Relaxed structures: MgZnO2

One point defect at a time was put into MgZnO2: O vacancy (next to 6 Mg); Mg vacancy; Mg-on-Zn antisite. The perfect cell has 32 atoms. Its lattice was held, and the atoms relaxed.

A neutral O vacancy (next to 6 Mg) in MgZnO2 (R-3m), 32-atom cell, relaxed in PBE (VASP):
{"group": "R-3m", "cell": {"a": 6.074, "c": 29.726}, "sites": [["Mg", "6c", 0, 0, 0.1257], ["Mg", "18h", 0.0028, 0.5014, 0.875], ["O", "3a", 0, 0, 0], ["O", "6c", 0, 0, 0.248], ["O", "9d", 0, 0.5, 0.5], ["O", "9e", 0, 0.5, 0], ["O", "18h", 0.0001, 0.5001, 0.7521], ["Zn", "6c", 0, 0, 0.3759], ["Zn", "18h", 0.0005, 0.5003, 0.6245]]}
